Computed properties of Zr4Si4Te2SeS (I4mm)

Zr4Si4Te2SeS was modelled from Zr2Si2TeSe (P4mm) by replacing 50% of the Se by S in an ordered pattern.

Structure relaxed by r2SCAN in the program VASP. Relaxed separately: PBEsol (VASP), the machine-learned potential PET-OMat-S and r2SCAN+rVV10 (VASP).

Computing times, on virtual CPUs of a shared Intel Xeon server
Method | k-points | One run
r2SCAN (VASP) | 6×6×6 | 3.8 min on 2 CPUs
PBEsol (VASP) | 6×6×6 | 3.6 min on 1 CPU
r2SCAN+rVV10 (VASP) | 6×6×6 | 3.5 min on 8 CPUs
OFR2 (VASP) | 6×6×6 | 2.9 min on 2 CPUs
HSE06 (VASP) | 4×4×4 | 21 min on 16 CPUs
PET-OMat-S | n/a | under 1 s on 1 CPU
One run is the wall time to compute the 12-atom cell from scratch, at fixed geometry with those k-points, plus any analysis of its bands, orbitals and charges, which differs between methods.

The formation energy's elemental references include the S8 molecule.

The crystal is tetragonal (I4mm). Its primitive cell in extended XYZ format, in Å:
12
Lattice="-3.6106 3.6106 0 -3.6106 -3.6106 0 3.6106 0 9.4214" pbc="T T T"
Si -5.416 0 2.18
Si -1.805 0 2.18
Si -3.611 -1.805 2.18
Si -3.61 1.805 2.18
S -1.805 -1.805 8.551
Se -1.805 1.805 8.391
Zr 0 0 0.006
Zr -3.611 0 0.006
Zr -1.805 -1.805 4.313
Zr -1.805 1.805 4.305
Te 0 0 5.734
Te -3.611 0 5.734

At 0 K, PBEsol finds no imaginary vibration at the zone centre.

Formation energy (eV/atom): r2SCAN gives −1.068, PBEsol gives −1.048, PET-OMat-S gives −0.958
Volume per atom (Å³): r2SCAN gives 20.47, PBEsol gives 19.26, PET-OMat-S gives 20.39, r2SCAN+rVV10 gives 20.03
Bulk modulus (GPa): r2SCAN gives 59, PBEsol gives 90, PET-OMat-S gives 68
Shear modulus (GPa): r2SCAN gives 52, PBEsol gives 68, PET-OMat-S gives 52
Debye temperature from elasticity (K): r2SCAN gives 362, PBEsol gives 410, PET-OMat-S gives 362

It has no band gap in r2SCAN.